Trigonal NiTeBr from first principles

NiTeBr was derived from CoTeBr (R3m) by replacing Co by Rh, then replacing Rh by Ni.

Method
The geometry is from rVV10 (our DFT code, 420 eV cutoff) under symmetry constraints. Single-point runs followed with the hybrid HSE06 (our DFT code). Values from r2SCAN+rVV10 (VASP) follow a separate relaxation.

Computing times, on virtual CPUs of a shared AMD EPYC server
Method | k-points | One run
rVV10 (our DFT code) | 11×11×11 | 39 s on 1 CPU
MGGAC (VASP) | 11×11×11 | not given
r2SCAN+rVV10 (VASP) | 11×11×11 | not given
HSE06 (our DFT code) | 10×10×10 | 62 s on 6 CPUs
RPA@r2SCAN (VASP) | n/a | not given
PBEsol+DMFT (w2dynamics) | 12×12×12 | not given
One run is the wall time to compute the 3-atom cell from scratch, at fixed geometry with those k-points, plus any analysis of its bands, orbitals and charges, which differs between methods. The RPA's time for a cell covers about twenty starts of its program, on the primitive cell and several k-meshes, which count as one run. DMFT's k-points and times are for primitive cells, which can have fewer atoms, and one run covers its bands and all the iterations of its loop.

The properties listed below are for a state with no moment on Ni. The formation energy's elemental references include the Br2 molecule. The Fermi velocity is from interpolated bands, which at times puts it 10 to 20% too low. HSE06 tends to make a metal's bands too wide and its moments too large, so a GGA is often nearer to measurement. The density of states is a broadened average over interpolated bands, and can be 20% or more from the value at the Fermi level itself. The geometry comes from the rVV10 functional, which tends to make lattice constants too large, by up to about 3%. A review of the runs doubts the formation energy, density of states and mean Fermi velocity from HSE06 (our DFT code), r2SCAN+rVV10 (VASP) and MGGAC (VASP), as a missing or small moment may come from starting with too little spin, or none.

Structure
The crystal is trigonal (R3m). Its primitive cell in JSON:
{"lattice_angstrom": [[-3.6696, 0.0, 0.0], [1.8348, 3.178, 0.0], [0.0, 2.1186, -6.0757]], "species": ["Ni", "Br", "Te"], "fractional": [[0.9987, 0.9974, 0.0039], [0.2507, 0.5014, 0.2479], [0.7472, 0.4944, 0.7583]]}

Properties
Method | Formation energy (eV/atom) | Volume per atom (Å³) | Density of states at E_F (states/eV per atom) | Mean Fermi velocity (10⁵ m/s)
rVV10 | −0.348 | 23.62 | 0.82 | 3.2
HSE06 | n/a | n/a | 0.65 | 3.9
r2SCAN+rVV10 | −0.395 | 22.77 | 0.77 | 3.3

It has no band gap in rVV10, and the states at the Fermi level are mainly Ni d and Te p. It has none in HSE06 either. The hybrid HSE06 in the program VASP has no result, as it failed a test of convergence. Dynamical mean-field theory (PBEsol+DMFT in w2dynamics; U = 8.9 eV and J = 0.93 eV on Ni d; a static U of 3 eV on Br p and 2 eV on Te p) describes the paramagnet at 600 K. Such results depend on U and J, and some true Mott insulators stay metals. The paramagnet is a Fermi liquid. It has a mass enhancement of 1.4 and no large unscreened d moment.

Stability
The RPA's numerical error is about 5 meV per atom in a crystal with a clear gap and 15 in one without, or at times three times that, so it doesn't resolve smaller differences. Its formation energies count from magnetic elements whose own energies can be 0.1 to 0.2 eV per atom off. In RPA@r2SCAN (VASP), at the rVV10 geometry and so with some strain energy, this crystal's formation energy from the elements is −0.320 eV/atom.